Relaxed structures: Ge5Si

Films of Ge5Si were cut with (001) or (100) faces. Hydrogen caps every broken bond. Indices refer to the conventional cell of the ordered crystal (P21). On the tetragonal axes of the simpler crystal in which Si and Ge aren't told apart, (001) is of the type {100} and (100) is of the type {100}. The in-plane lattice was held at the bulk's, and all atoms relaxed.

Ge5Si (P21), relaxed in HSE06:
{"group": "P2_1", "cell": {"a": 5.889, "b": 6.987, "c": 5.9, "beta": 90.11}, "sites": [["Ge", "2a", 0.0767, 0.4974, 0.913], ["Ge", "2a", 0.1282, 0.4985, 0.3294], ["Ge", "2a", 0.1704, 0.7481, 0.6293], ["Ge", "2a", 0.3774, 0.2542, 0.8349], ["Ge", "2a", 0.4126, 0.2455, 0.4152], ["Si", "2a", 0.3335, 0.0063, 0.1265]]}

The (001) surface of Ge5Si (P21), 11.8 Å film, hydrogen-capped, relaxed in HSE06:
32
Lattice="6.9866 0 0 0 5.888 0 0 0 26.8459" pbc="T T F"
H 2.294 3.749 6.578
H 2.612 0.609 6.991
H 5.837 5.211 7.602
Ge 1.767 3.459 7.998
H 5.563 2.283 8.114
Ge 1.748 1.027 8.213
Ge 0.079 5.153 8.522
Ge 5.106 2.248 9.588
Si 3.357 3.938 9.738
Ge 3.43 0.465 9.944
Ge 6.939 5.41 10.962
Si 6.869 1.944 11.242
Ge 1.648 3.655 11.454
Ge 3.437 0.74 12.409
Ge 5.198 4.867 12.65
Ge 5.21 2.405 12.939
Ge 1.717 3.452 13.907
Ge 1.705 0.991 14.196
Ge 6.931 5.117 14.437
Ge 5.141 2.202 15.391
Si 3.375 3.913 15.604
Ge 3.446 0.447 15.884
Ge 6.924 5.392 16.902
Si 6.85 1.919 17.108
Ge 1.613 3.609 17.258
Ge 3.572 0.704 18.324
Ge 5.241 4.83 18.633
H 2.07 3.574 18.732
Ge 5.26 2.398 18.848
H 2.343 0.646 19.244
H 6.105 5.248 19.855
H 5.787 2.108 20.268

The (001) surface of Ge5Si (P21), 11.8 Å film, hydrogen-capped, relaxed in PBEsol:
32
Lattice="6.8945 0 0 0 5.8778 0 0 0 26.8459" pbc="T T F"
H 2.254 3.756 6.579
H 2.571 0.594 7.004
H 5.683 5.186 7.64
Ge 1.736 3.458 8.011
H 5.552 2.263 8.106
Ge 1.697 1.026 8.229
Ge 0.038 5.132 8.552
Ge 5.088 2.251 9.59
Si 3.352 3.945 9.728
Ge 3.393 0.482 9.94
Ge 6.847 5.383 10.987
Si 6.83 1.928 11.253
Ge 1.677 3.652 11.464
Ge 3.343 0.752 12.402
Ge 5.076 4.84 12.644
Ge 5.153 2.377 12.931
Ge 1.706 3.47 13.915
Ge 1.628 1.006 14.202
Ge 6.79 5.095 14.444
Ge 5.124 2.195 15.381
Si 3.383 3.919 15.593
Ge 3.399 0.463 15.859
Ge 6.841 5.365 16.905
Si 6.8 1.902 17.118
Ge 1.641 3.596 17.256
Ge 3.485 0.715 18.294
Ge 5.144 4.821 18.617
H 2.105 3.584 18.74
Ge 5.183 2.389 18.834
H 2.235 0.661 19.206
H 6.018 5.253 19.842
H 5.701 2.091 20.267

The (001) surface of Ge5Si (P21), 11.8 Å film, hydrogen-capped, relaxed in r2SCAN:
32
Lattice="7.0219 0 0 0 5.8985 0 0 0 26.8459" pbc="T T F"
H 2.298 3.747 6.581
H 2.626 0.62 6.996
H 5.891 5.23 7.602
Ge 1.771 3.46 7.998
H 5.567 2.288 8.109
Ge 1.764 1.029 8.217
Ge 0.096 5.166 8.519
Ge 5.112 2.256 9.581
Si 3.357 3.943 9.737
Ge 3.452 0.461 9.941
Ge 6.976 5.426 10.958
Si 6.883 1.952 11.231
Ge 1.638 3.659 11.452
Ge 3.482 0.735 12.408
Ge 5.251 4.879 12.659
Ge 5.237 2.416 12.941
Ge 1.726 3.452 13.905
Ge 1.74 0.989 14.187
Ge 6.993 5.133 14.438
Ge 5.149 2.208 15.394
Si 3.372 3.916 15.614
Ge 3.465 0.441 15.888
Ge 6.963 5.406 16.905
Si 6.868 1.924 17.109
Ge 1.601 3.612 17.265
Ge 3.607 0.702 18.327
Ge 5.275 4.839 18.629
H 2.056 3.579 18.737
Ge 5.282 2.408 18.848
H 2.38 0.638 19.244
H 6.137 5.248 19.85
H 5.809 2.121 20.265

The (100) surface of Ge5Si (P21), 11.8 Å film, hydrogen-capped, relaxed in HSE06:
32
Lattice="6.9866 0 0 0 5.9011 0 0 0 26.7877" pbc="T T F"
H 1.332 2.177 6.518
H 0.889 5.276 7.042
H 4.602 0.636 7.677
Ge 1.814 2.431 7.961
H 4.93 3.672 8.02
Ge 1.777 4.868 8.251
Si 3.393 0.726 8.543
Ge 5.345 3.665 9.508
Ge 0.09 1.908 9.643
Ge 0.073 5.362 9.987
Ge 3.537 0.523 10.93
Ge 3.557 3.953 11.208
Ge 1.783 2.193 11.445
Si 6.969 5.165 12.406
Ge 5.238 0.99 12.68
Ge 5.292 3.471 12.901
Ge 1.799 2.461 13.887
Ge 1.745 4.942 14.108
Si 3.475 0.768 14.382
Ge 5.277 3.739 15.343
Ge 0.063 1.979 15.58
Ge 0.043 5.41 15.858
Ge 3.566 0.57 16.8
Ge 3.584 4.024 17.145
Ge 1.851 2.267 17.28
Si 6.886 5.207 18.245
Ge 5.27 1.064 18.537
H 1.437 2.26 18.767
Ge 5.307 3.501 18.827
H 1.108 5.296 19.111
H 4.383 0.656 19.746
H 4.825 3.755 20.27

The (100) surface of Ge5Si (P21), 11.8 Å film, hydrogen-capped, relaxed in PBEsol:
32
Lattice="6.8945 0 0 0 5.886 0 0 0 26.7877" pbc="T T F"
H 1.329 2.162 6.514
H 0.88 5.278 7.054
H 4.624 0.647 7.707
Ge 1.806 2.422 7.969
H 4.804 3.679 8.01
Ge 1.782 4.857 8.263
Si 3.393 0.736 8.568
Ge 5.222 3.649 9.509
Ge 0.051 1.887 9.618
Ge 0.067 5.326 9.984
Ge 3.492 0.542 10.95
Ge 3.452 3.954 11.222
Ge 1.7 2.175 11.456
Si 0.026 5.148 12.399
Ge 5.214 1.002 12.68
Ge 5.214 3.484 12.891
Ge 1.767 2.433 13.896
Ge 1.767 4.915 14.107
Si 3.473 0.768 14.389
Ge 5.147 3.742 15.332
Ge 0.005 1.963 15.566
Ge 0.045 5.375 15.837
Ge 3.514 0.591 16.804
Ge 3.499 4.03 17.17
Ge 1.775 2.267 17.278
Si 6.84 5.181 18.22
Ge 5.23 1.06 18.525
H 1.357 2.238 18.777
Ge 5.254 3.495 18.819
H 1.176 5.27 19.081
H 4.328 0.639 19.733
H 4.777 3.755 20.273

The (100) surface of Ge5Si (P21), 11.8 Å film, hydrogen-capped, relaxed in r2SCAN:
32
Lattice="7.0219 0 0 0 5.9119 0 0 0 26.7877" pbc="T T F"
H 1.33 2.19 6.524
H 0.889 5.276 7.043
H 4.601 0.631 7.669
Ge 1.822 2.441 7.96
H 4.98 3.671 8.019
Ge 1.776 4.878 8.25
Si 3.393 0.725 8.534
Ge 5.394 3.67 9.503
Ge 0.11 1.917 9.648
Ge 0.07 5.379 9.984
Ge 3.554 0.52 10.92
Ge 3.598 3.959 11.197
Ge 1.816 2.202 11.443
Si 6.982 5.179 12.404
Ge 5.241 0.99 12.684
Ge 5.32 3.473 12.904
Ge 1.809 2.469 13.884
Ge 1.73 4.953 14.104
Si 3.471 0.764 14.384
Ge 5.327 3.741 15.345
Ge 0.087 1.984 15.59
Ge 0.043 5.423 15.868
Ge 3.581 0.564 16.804
Ge 3.621 4.026 17.139
Ge 1.883 2.273 17.284
Si 6.904 5.218 18.254
Ge 5.287 1.065 18.537
H 1.469 2.272 18.768
Ge 5.333 3.502 18.827
H 1.09 5.312 19.119
H 4.4 0.667 19.744
H 4.841 3.753 20.263
